Relaxed structures: Ta2AlC

Films of Ta2AlC with (11-20) faces were cut to different thicknesses. Each has the bulk's composition, and bare surfaces. Indices refer to the conventional cell of the ordered crystal (R3m). The in-plane lattice was held at the bulk's, and all atoms relaxed.

The (11-20) surface of Ta2AlC (R3m), 4.6 Å film, relaxed in r2SCAN:
12
Lattice="7.2229 0.0045 0 -1.3067 5.1513 0 0 0 16.06" pbc="T T F"
C 0.124 4.557 6.501
Al 4.817 0.467 6.632
Ta 2.108 1.31 6.568
Ta -0.553 2.643 6.559
C 0.778 2.004 8.03
Al 4.183 2.899 8.03
Ta 1.575 4.058 8.03
Ta 5.896 5.123 8.03
Al 4.817 0.467 9.428
Ta 2.108 1.31 9.492
Ta -0.553 2.643 9.501
C 0.124 4.557 9.559

The (11-20) surface of Ta2AlC (R3m), 4.6 Å film, relaxed in PBEsol:
12
Lattice="7.1854 0.0004 0 -1.3028 5.1362 0 0 0 16.06" pbc="T T F"
C 0.123 4.548 6.501
Al 4.795 0.439 6.626
Ta 2.107 1.315 6.577
Ta -0.569 2.639 6.583
C 0.779 2 8.03
Al 4.157 2.887 8.03
Ta 1.561 4.042 8.03
Ta 5.868 5.112 8.03
Al 4.795 0.439 9.434
Ta 2.107 1.315 9.483
Ta -0.569 2.639 9.477
C 0.123 4.548 9.559

The (11-20) surface of Ta2AlC (R3m), 6.1 Å film, relaxed in r2SCAN:
16
Lattice="7.2229 0.0045 0 -1.3067 5.1513 0 0 0 17.59" pbc="T T F"
Ta 2.089 1.313 6.505
Ta -0.496 2.606 6.506
C 0.123 4.547 6.539
Al 4.772 0.53 6.952
Al 4.167 2.999 7.748
C 0.785 1.969 8.032
Ta 5.921 5.116 8.049
Ta 1.562 3.995 8.063
Ta 2.216 1.42 9.527
Ta 6.574 2.54 9.541
C 0.131 4.545 9.558
Al 4.821 0.423 9.842
Al 4.119 3.106 10.638
Ta 0.157 0.03 11.084
C 0.776 1.972 11.051
Ta 1.436 3.889 11.085

The (11-20) surface of Ta2AlC (R3m), 6.1 Å film, relaxed in PBEsol:
16
Lattice="7.1854 0.0004 0 -1.3028 5.1362 0 0 0 17.59" pbc="T T F"
Ta 2.099 1.32 6.529
Ta -0.53 2.613 6.538
C 0.121 4.545 6.541
Al 4.759 0.489 6.864
Al 4.151 2.951 7.796
C 0.778 1.975 8.033
Ta 5.887 5.113 8.043
Ta 1.548 3.988 8.058
Ta 2.199 1.42 9.532
Ta 6.538 2.545 9.547
C 0.127 4.543 9.557
Al 4.802 0.383 9.794
Al 4.108 3.057 10.726
C 0.773 1.977 11.049
Ta 0.122 0.045 11.052
Ta 1.447 3.888 11.061

The (11-20) surface of Ta2AlC (R3m), 7.7 Å film, relaxed in r2SCAN:
20
Lattice="7.2229 0.0045 0 -1.3067 5.1513 0 0 0 19.12" pbc="T T F"
Ta 2.132 1.35 6.547
Ta -0.57 2.649 6.524
C 0.12 4.574 6.512
Al 4.801 0.46 6.721
Al 4.19 2.922 7.923
Ta 7.217 0.005 7.983
C 0.771 2.007 8.021
Ta 1.556 4.018 7.994
Al 4.856 0.247 9.56
Ta 2.201 1.453 9.56
Ta -0.649 2.562 9.56
C 0.122 4.575 9.56
Ta 7.217 0.005 11.137
C 0.771 2.007 11.099
Ta 1.556 4.018 11.126
Al 4.19 2.922 11.197
Al 4.801 0.46 12.399
Ta 2.132 1.35 12.573
Ta -0.57 2.649 12.596
C 0.12 4.574 12.608

The (11-20) surface of Ta2AlC (R3m), 7.7 Å film, relaxed in PBEsol:
20
Lattice="7.1854 0.0004 0 -1.3028 5.1362 0 0 0 19.12" pbc="T T F"
C 0.118 4.564 6.516
Ta 2.137 1.346 6.564
Ta -0.594 2.646 6.554
Al 4.784 0.43 6.691
Al 4.163 2.894 7.943
Ta 7.181 0.005 7.991
C 0.769 2.006 8.016
Ta 1.546 4.009 8.002
Al 4.826 0.267 9.56
Ta 2.178 1.449 9.56
Ta -0.635 2.562 9.56
C 0.12 4.566 9.56
Ta 7.181 0.005 11.129
C 0.769 2.006 11.104
Ta 1.546 4.009 11.118
Al 4.163 2.894 11.177
Al 4.784 0.43 12.429
Ta 2.137 1.346 12.556
Ta -0.594 2.646 12.566
C 0.118 4.564 12.604

The (11-20) surface of Ta2AlC (R3m), 9.2 Å film, relaxed in r2SCAN:
24
Lattice="7.2229 0.0045 0 -1.3067 5.1513 0 0 0 20.65" pbc="T T F"
Ta 2.118 1.341 6.526
Ta -0.539 2.63 6.516
C 0.111 4.571 6.514
Al 4.789 0.483 6.785
Al 4.183 2.957 7.87
C 0.781 2.001 8.02
Ta 1.558 4.023 8.009
Ta 5.906 5.148 7.998
Ta 2.203 1.453 9.521
Ta -0.644 2.556 9.529
C 0.118 4.576 9.558
Al 4.842 0.295 9.67
Al 4.189 2.871 10.98
C 0.771 2.001 11.092
Ta 1.549 4.029 11.129
Ta -1.297 5.132 11.121
Ta 2.211 1.448 12.641
C 0.128 4.576 12.63
Ta 6.559 2.573 12.652
Al 4.837 0.381 12.78
Al 4.136 3.059 13.865
Ta 0.115 0.055 14.134
C 0.765 1.995 14.136
Ta 1.464 3.917 14.124

The (11-20) surface of Ta2AlC (R3m), 9.2 Å film, relaxed in PBEsol:
24
Lattice="7.1854 0.0004 0 -1.3028 5.1362 0 0 0 20.65" pbc="T T F"
Ta 2.124 1.337 6.55
Ta -0.568 2.63 6.55
C 0.109 4.561 6.52
Al 4.776 0.449 6.739
Al 4.161 2.923 7.897
C 0.775 2.001 8.022
Ta 1.548 4.014 8.019
Ta 5.873 5.134 8.008
Ta 2.182 1.452 9.526
Ta -0.635 2.555 9.536
C 0.117 4.568 9.557
Al 4.814 0.299 9.661
Al 4.162 2.867 10.989
C 0.768 2 11.094
Ta 1.531 4.02 11.124
Ta -1.287 5.123 11.114
Ta 2.199 1.446 12.631
Ta 6.525 2.566 12.642
C 0.124 4.569 12.628
Al 4.812 0.355 12.753
Al 4.125 3.017 13.911
Ta 0.084 0.062 14.1
C 0.761 1.993 14.13
Ta 1.473 3.906 14.1
